Relaxed structures: Ba4PtPdBr2

One point defect at a time was put into Ba4PtPdBr2: Pd-on-Br antisite (site 2 of 2); Br interstitial. The perfect cell has 32 atoms. Its lattice was held, and the atoms relaxed.

A neutral Pd-on-Br antisite (site 2 of 2) in Ba4PtPdBr2 (P2/m), 32-atom cell, relaxed in r2SCAN:
{"group": "C2/m", "cell": {"a": 15.707, "b": 18.127, "c": 9.774, "beta": 122.47}, "sites": [["Ba", "4i", 0.237, 0, 0.2055], ["Ba", "4i", 0.2471, 0, 0.7617], ["Ba", "8j", 0.0067, 0.1206, 0.7626], ["Ba", "8j", 0.0166, 0.3757, 0.7924], ["Ba", "8j", 0.2374, 0.249, 0.2099], ["Br", "2d", 0, 0.5, 0.5], ["Br", "4h", 0, 0.2575, 0.5], ["Br", "8j", 0.2409, 0.3719, 0.5002], ["Pd", "2a", 0, 0, 0], ["Pd", "2b", 0, 0.5, 0], ["Pd", "2c", 0, 0, 0.5], ["Pd", "4g", 0, 0.2445, 0], ["Pt", "8j", 0.2467, 0.1247, 0.9931]]}

A neutral Pd-on-Br antisite (site 2 of 2) in Ba4PtPdBr2 (P2/m), 32-atom cell, relaxed in PBEsol:
{"group": "C2/m", "cell": {"a": 15.392, "b": 17.76, "c": 9.63, "beta": 122.27}, "sites": [["Ba", "4i", 0.2375, 0, 0.2072], ["Ba", "4i", 0.2476, 0, 0.7615], ["Ba", "8j", 0.0061, 0.1206, 0.7616], ["Ba", "8j", 0.0166, 0.3753, 0.792], ["Ba", "8j", 0.2378, 0.249, 0.2109], ["Br", "2d", 0, 0.5, 0.5], ["Br", "4h", 0, 0.2573, 0.5], ["Br", "8j", 0.2404, 0.3717, 0.4996], ["Pd", "2a", 0, 0, 0], ["Pd", "2b", 0, 0.5, 0], ["Pd", "2c", 0, 0, 0.5], ["Pd", "4g", 0, 0.2434, 0], ["Pt", "8j", 0.2463, 0.1245, 0.9925]]}

A neutral Br interstitial in Ba4PtPdBr2 (P2/m), 32-atom cell, relaxed in r2SCAN:
33
Lattice="5.2499 0 8.2444 -7.8537 9.0633 0.003 -7.8537 -9.0633 0.003" pbc="T T T"
Pd -7.856 -4.508 0.02
Pd -7.856 4.508 0.02
Ba -10.52 -4.454 1.724
Ba -10.387 0 1.729
Ba -2.739 0 1.694
Ba -10.52 4.454 1.724
Ba -6.504 -6.763 1.757
Ba -6.513 -2.276 1.771
Ba -6.513 2.276 1.771
Ba -6.504 6.763 1.757
Br -0.077 0 3.369
Br -5.302 -4.576 4.1
Br -9.069 -2.215 4.108
Br -5.216 0 4.11
Br -9.069 2.215 4.108
Br -5.302 4.576 4.1
Br -1.644 -2.883 4.226
Br -12.476 0 4.208
Br -1.644 2.883 4.226
Ba -3.907 -6.756 6.436
Ba -7.831 0 6.419
Ba -3.907 6.756 6.436
Ba 0.033 -4.562 6.477
Ba -3.934 -2.263 6.469
Ba 0.067 0 6.524
Ba -3.934 2.263 6.469
Ba 0.033 4.562 6.477
Pd -10.467 0 8.117
Pt 1.327 -2.311 8.219
Pt -6.537 -2.211 8.217
Pd -2.548 0 8.219
Pt -6.537 2.211 8.217
Pt 1.327 2.311 8.219

A neutral Br interstitial in Ba4PtPdBr2 (P2/m), 32-atom cell, relaxed in PBEsol:
33
Lattice="5.1447 0 8.14 -7.6958 8.8801 0.0027 -7.6958 -8.8801 0.0027" pbc="T T T"
Pd -7.697 -4.402 0.012
Pd -7.697 4.402 0.012
Ba -6.372 -6.607 1.737
Ba -10.306 -4.356 1.707
Ba -10.18 0 1.714
Ba -2.688 0 1.685
Ba -10.306 4.356 1.707
Ba -6.372 6.607 1.737
Ba -6.381 -2.227 1.755
Ba -6.381 2.227 1.755
Br -0.059 0 3.32
Br -5.187 -4.473 4.051
Br -8.893 -2.179 4.053
Br -5.125 0 4.061
Br -8.893 2.179 4.053
Br -5.187 4.473 4.051
Br -1.607 -2.809 4.163
Br -12.221 0 4.166
Br -1.607 2.809 4.163
Ba -7.694 0 6.329
Ba -3.825 -6.613 6.358
Ba 0.032 -4.472 6.383
Ba -3.859 -2.21 6.379
Ba 0.076 0 6.432
Ba -3.859 2.21 6.379
Ba 0.032 4.472 6.383
Ba -3.825 6.613 6.358
Pd -10.262 0 8.041
Pt 1.301 -2.271 8.116
Pt -6.409 -2.16 8.107
Pd -2.492 0 8.116
Pt -6.409 2.16 8.107
Pt 1.301 2.271 8.116
